Relaxed structures: NbIrCuAl

The Al and Nb atoms of NbIrCuAl were arranged in different patterns on the sites that they share. All patterns used one cell of 16 atoms with 8 of these sites, and the atoms and the lattice relaxed.

NbIrCuAl (F-43m), relaxed in PBEsol (VASP):
{"group": "F-43m", "cell": {"a": 6.135}, "sites": [["Al", "4b", 0, 0, 0.5], ["Cu", "4d", 0.25, 0.25, 0.75], ["Ir", "4c", 0.25, 0.25, 0.25], ["Nb", "4a", 0, 0, 0]]}

NbIrCuAl (F-43m), relaxed in BEEF-vdW (VASP):
{"group": "F-43m", "cell": {"a": 6.21}, "sites": [["Al", "4b", 0, 0, 0.5], ["Cu", "4d", 0.25, 0.25, 0.75], ["Ir", "4c", 0.25, 0.25, 0.25], ["Nb", "4a", 0, 0, 0]]}

NbIrCuAl (P42/mmc), relaxed in PBEsol (VASP):
{"group": "P4_2/mmc", "cell": {"a": 4.511, "c": 5.701}, "sites": [["Al", "2e", 0, 0, 0.25], ["Cu", "2d", 0, 0.5, 0.5], ["Ir", "2c", 0, 0.5, 0], ["Nb", "2f", 0.5, 0.5, 0.25]]}

NbIrCuAl (P-43m), relaxed in PBEsol (VASP):
{"group": "P-43m", "cell": {"a": 6.171}, "sites": [["Al", "1b", 0.5, 0.5, 0.5], ["Al", "3c", 0, 0.5, 0.5], ["Cu", "4e", 0.2738, 0.2738, 0.2738], ["Ir", "4e", 0.2384, 0.2384, 0.7616], ["Nb", "1a", 0, 0, 0], ["Nb", "3d", 0, 0, 0.5]]}

NbIrCuAl (P-43m), relaxed in BEEF-vdW (VASP):
{"group": "P-43m", "cell": {"a": 6.254}, "sites": [["Al", "1b", 0.5, 0.5, 0.5], ["Al", "3c", 0, 0.5, 0.5], ["Cu", "4e", 0.2741, 0.2741, 0.2741], ["Ir", "4e", 0.2362, 0.2362, 0.7638], ["Nb", "1a", 0, 0, 0], ["Nb", "3d", 0, 0, 0.5]]}

NbIrCuAl (P4/nmm), relaxed in r2SCAN (VASP):
{"group": "P4/nmm", "origin": 2, "cell": {"a": 4.062, "c": 6.941}, "sites": [["Al", "2b", 0.25, 0.75, 0.5], ["Cu", "2c", 0.25, 0.25, 0.7185], ["Ir", "2c", 0.25, 0.25, 0.2743], ["Nb", "2a", 0.25, 0.75, 0]]}

NbIrCuAl (P4/nmm), relaxed in PBEsol (VASP):
{"group": "P4/nmm", "origin": 2, "cell": {"a": 4.04, "c": 6.936}, "sites": [["Al", "2b", 0.25, 0.75, 0.5], ["Cu", "2c", 0.25, 0.25, 0.7221], ["Ir", "2c", 0.25, 0.25, 0.2722], ["Nb", "2a", 0.25, 0.75, 0]]}

NbIrCuAl (P4/nmm), relaxed in BEEF-vdW (VASP):
{"group": "P4/nmm", "origin": 2, "cell": {"a": 4.091, "c": 7.031}, "sites": [["Al", "2b", 0.25, 0.75, 0.5], ["Cu", "2c", 0.25, 0.25, 0.7222], ["Ir", "2c", 0.25, 0.25, 0.2742], ["Nb", "2a", 0.25, 0.75, 0]]}
